Relaxed structures: SmRh3C

In SmRh3C, a fraction x of the C atoms was replaced by B. Every composition used one cell of 10 atoms with 2 of these sites, and the atoms and the lattice relaxed.

SmRh3C (Pm-3m), spin-polarized, relaxed in PBEsol (VASP):
{"group": "Pm-3m", "cell": {"a": 4.149}, "sites": [["C", "1b", 0.5, 0.5, 0.5], ["Rh", "3c", 0, 0.5, 0.5], ["Sm", "1a", 0, 0, 0]]}

SmRh3C (Pm-3m), spin-polarized, relaxed in PBEsol+U (our DFT code):
{"group": "Pm-3m", "cell": {"a": 4.155}, "sites": [["C", "1b", 0.5, 0.5, 0.5], ["Rh", "3c", 0, 0.5, 0.5], ["Sm", "1a", 0, 0, 0]]}

Sm2Rh6BC (Fm-3m), spin-polarized, relaxed in PBEsol+U (our DFT code):
{"group": "Fm-3m", "cell": {"a": 8.351}, "sites": [["B", "4b", 0, 0, 0.5], ["C", "4a", 0, 0, 0], ["Rh", "24e", 0, 0, 0.2466], ["Sm", "8c", 0.25, 0.25, 0.25]]}

SmRh3B (Pm-3m), spin-polarized, relaxed in PBEsol+U (our DFT code):
{"group": "Pm-3m", "cell": {"a": 4.189}, "sites": [["B", "1b", 0.5, 0.5, 0.5], ["Rh", "3c", 0, 0.5, 0.5], ["Sm", "1a", 0, 0, 0]]}
